Trigonal SnCSi from first principles

This crystal was built from SnGeSi (P3m1; itself made from Si by substitution) by replacing Ge by C.

How was it computed?
PBEsol: plane-wave DFT (VASP), gave the structure
PET-OMAD-S: machine-learned potential, relaxed for itself

Computing times, on virtual CPUs of a shared server
Method | k-points | One run
PBEsol (VASP) | 9×9×2 | 4.2 min on 1 CPU
PET-OMAD-S | n/a | under 1 s on 1 CPU
One run is the wall time to compute the 12-atom cell from scratch, at fixed geometry with those k-points, plus any analysis of its bands, orbitals and charges, which differs between methods.

A machine-learned potential finds that this structure, once disturbed, distorts and gains at least 366 meV per atom. The density of states is a broadened average over interpolated bands, and can be 20% or more from the value at the Fermi level itself. The formation energy's elemental references include diamond-cubic C.

Where are the atoms?
The crystal is trigonal (P3m1). Its primitive cell in POSCAR format:
SnCSi
1.0
3.6675 0 0
-1.8337 -3.1761 0
0 0 -18.5827
Si C Sn
4 4 4
Direct
0.6667 0.3333 0.6179
0.3333 0.6667 0.3369
0.6667 0.3333 0.2902
0.3333 0.6667 0.0701
0.3333 0.6667 0.8056
0.6667 0.3333 0.5178
0.3333 0.6667 0.1694
0.6667 0.3333 0.1885
0.6667 0.3333 0.9959
0.6667 0.3333 0.8435
0.3333 0.6667 0.6882
0.3333 0.6667 0.476

What does the calculation predict?
Property | PBEsol | PET-OMAD-S
Formation energy (eV/atom) | 0.990 | 0.956
Volume per atom (Å³) | 18.04 | 17.89
Density of states within 0.4 eV of E_F (states/eV per atom) | 0.28 | n/a

It has no band gap in PBEsol, and the states at the Fermi level are mainly Sn p, C p and Si p.

What is known of its stability?
At 0 K, PET-OMAD-S finds it unstable, with imaginary vibration at the zone centre (down to 273i cm⁻¹). In PBEsol it is unstable against its elements.